Relaxed structures: BaS

In BaS, every S atom was replaced by O, Se or Te. Each began in the structure of BaS, and the atoms and the lattice relaxed within its symmetry.

BaO (Fm-3m), relaxed in PBE+D3(BJ) (CP2K):
{"group": "Fm-3m", "cell": {"a": 5.556}, "sites": [["Ba", "4a", 0, 0, 0], ["O", "4b", 0, 0, 0.5]]}

BaSe (Fm-3m), held on the lattice of BaS, relaxed in PBEsol (VASP):
{"group": "Fm-3m", "cell": {"a": 6.331}, "sites": [["Ba", "4a", 0, 0, 0], ["Se", "4b", 0, 0, 0.5]]}

BaSe (Fm-3m), held on the lattice of BaS, relaxed in PBE+D3(BJ) (CP2K):
{"group": "Fm-3m", "cell": {"a": 6.375}, "sites": [["Ba", "4a", 0, 0, 0], ["Se", "4b", 0, 0, 0.5]]}
